Relaxed structures: KLiTa2O6

One point defect at a time was put into KLiTa2O6: O vacancy (3-fold site); Ta vacancy (site 1 of 2); Ta vacancy (site 2 of 2). The perfect cell has 30 atoms. Its lattice was held, and the atoms relaxed.

A neutral O vacancy (3-fold site) in KLiTa2O6 (R3), 30-atom cell, spin-polarized, relaxed in PBEsol (VASP):
29
Lattice="-5.5419 0 0 -2.7709 -4.7994 0 0 0 13.89" pbc="T T T"
O -2.614 -3.145 1.022
O -4.1 -0.694 1.114
O -1.383 -0.689 1.119
Li -6.194 -3.591 1.672
Ta -2.783 -1.636 2.267
O -6.852 -2.478 3.311
O -4.132 -2.523 3.342
K -0.042 -0.05 3.401
O -2.797 -0.077 3.513
Ta -5.556 -3.252 4.564
O -5.292 -1.51 5.567
O -4.108 -3.913 5.84
O -6.966 -3.752 5.836
Li -3.316 -2.016 6.05
Ta -5.508 -0.11 6.811
O -3.979 -0.975 7.831
O -1.261 -0.844 8.042
K -5.527 -3.243 8.073
Ta -2.727 -1.514 9.261
O -6.957 -2.561 10.262
O -4.086 -2.509 10.252
O -2.724 -0.029 10.339
Li -2.748 -3.96 10.998
Ta -5.527 -3.137 11.549
O -6.937 -4.004 12.557
O -4.086 -3.963 12.576
O -5.534 -1.566 12.624
K -2.761 -1.516 12.748
Ta -2.781 -4.787 13.864
